Computed properties of CsInSe (C2/m)

This crystal was built from CsTlSe (C2/m) by replacing Tl by In.

How was it computed?
Structure relaxed by r2SCAN in our DFT code. Also run on that structure: the hybrid HSE06 (VASP). Relaxed separately: PBEsol (our DFT code) and the machine-learned potential PET-OMat-S.

Computing times, on virtual CPUs of a shared AMD EPYC server
Method | k-points | One run
r2SCAN (our DFT code) | 6×6×4 | 62 s on 1 CPU
PBEsol (our DFT code) | 6×6×4 | 39 s on 1 CPU
r2SCAN+D4 (our DFT code) | 6×6×4 | 44 s on 1 CPU
rMS-RPBEl (VASP) | 6×6×4 | not given
TPSSh (VASP) | 3×3×2 | not given
HSE06 (VASP) | 3×3×2 | not given
PET-OMat-S | n/a | under 1 s on 1 CPU
One run is the wall time to compute the 6-atom cell from scratch, at fixed geometry with those k-points, plus any analysis of its bands, orbitals and charges, which differs between methods.

The cell's proportions changed by 27% as it relaxed.

Where are the atoms?
Monoclinic, C2/m (No. 12), with a = 15.465 Å, b = 4.344 Å, c = 7.991 Å, β = 111.1°
Se 4i (0.2211, 0, 0.768)
Cs 4i (0.1065, 0, 0.290)
In 4i (0.3639, 0, 0.119)

Cs has 3 Se at 3.58 to 3.60 Å; In has 3 Se at 2.85 to 2.88 Å.

What does the calculation predict?
Property | Method and value
Band gap (eV) | r2SCAN gives 1.17, HSE06 gives 1.47, PBEsol gives 0.85
Formation energy (eV/atom) | r2SCAN gives −0.903, PBEsol gives −0.716, PET-OMat-S gives −0.759
Volume per atom (Å³) | r2SCAN gives 41.74, PBEsol gives 39.50, PET-OMat-S gives 43.15
Mean static permittivity | r2SCAN gives 9.2
Harmonic-mean electron mass (m_e) | r2SCAN gives 0.609, PBEsol gives 0.658
Harmonic-mean hole mass (m_e) | r2SCAN gives 1.09, PBEsol gives 0.94
Mean electronic permittivity | r2SCAN gives 4.95
Highest TO phonon at Γ (cm⁻¹) | r2SCAN gives 157, PBEsol gives 149, PET-OMat-S gives 137

In r2SCAN the gap is indirect; the valence edge is mainly Se p and In s.

What is known of its stability?
At 0 K, r2SCAN finds no imaginary vibration at the zone centre, though PBEsol finds almost no stiffness against one strain.